Monoclinic Ir2PtCuAl2 from first principles

The starting structure is that of Al2Cu (I4/mcm), with 1/2 of the Cu replaced by Pt and 1/2 of the Al replaced by Ir in one ordered arrangement.

How was it computed?
Structure relaxed by r2SCAN in a DFT program. Relaxed separately: the hybrid HSE06.

Computing times, on virtual CPUs of a shared AMD EPYC server
Method | k-points | One run
r2SCAN | 9×9×9 | 98 s on 1 CPU
r2SCAN+rVV10 | 9×9×9 | 2.6 min on 2 CPUs
HSE06 | 7×7×7 | 64 s on 4 CPUs
HSE03+SOC | 7×7×7 | 3.3 min on 12 CPUs
One run is the wall time to compute the 6-atom cell from scratch, at fixed geometry with those k-points, plus any analysis of its bands, orbitals and charges, which differs between methods.

The plasma energy is the unscreened one, from the bands' slopes on the Fermi surface, which was sampled on a fine grid of its own, and not on the k-mesh. It is not the plasmon's energy, which is shifted by transitions between bands. Among metals that have been measured, Drude fits to optical data mostly come within 10% of such values for simple and noble metals. They are up to about 40% lower for transition metals and their compounds, and lower still for strongly correlated ones. The mean over directions is a root mean square. Spin-orbit coupling can matter with Ir and Pt: in tests on metals with 5d elements, it lowered the plasma energy by 5% typically and 17% at most. The resistivity is only the part that phonons cause in a perfect, ordered crystal, by the Boltzmann equation with harmonic phonons and no thermal expansion. In tests, half of 74 compounds measured 1.1 to 2 times r2SCAN's value, or 1.2 to 2.1 times PBEsol's, in part from their defects. A quarter measured more, carbides often several times as much, and a few about a third less than was computed. Spin-orbit coupling is left out, and can matter with Ir or Pt: in tests with Ta, W, Re, Ir and Pt, leaving it out put the resistivity 4 to 36% low. The mean over directions is the inverse of the mean conductivity, and is near a polycrystal's value. HSE06 tends to make a metal's bands too wide and its moments too large, so a GGA is often nearer to measurement.

Where are the atoms?
Monoclinic, C2 (No. 5), with a = 8.413 Å, b = 4.833 Å, c = 4.928 Å, β = 124.0°
Al 4c (0.337, 0.080, 0.003)
Cu 2a (0, 0.093, 0)
Ir 4c (0.169, 0.416, 0.508)
Pt 2b (0, 0.915, 1/2)

What does the calculation predict?
Formation energy (eV/atom): r2SCAN gives −0.530, HSE06 gives −0.601
Volume per atom (Å³): r2SCAN gives 13.84, HSE06 gives 13.78
Resistivity from phonons at 300 K (mean over directions), in μΩ cm: r2SCAN gives 11.7
Drude plasma energy (mean over directions), in eV: r2SCAN gives 5.71

It has no band gap in r2SCAN. It has none in HSE06 or HSE03+SOC either.

What is known of its stability?
At 0 K, r2SCAN finds no imaginary vibration in a supercell of 162 atoms.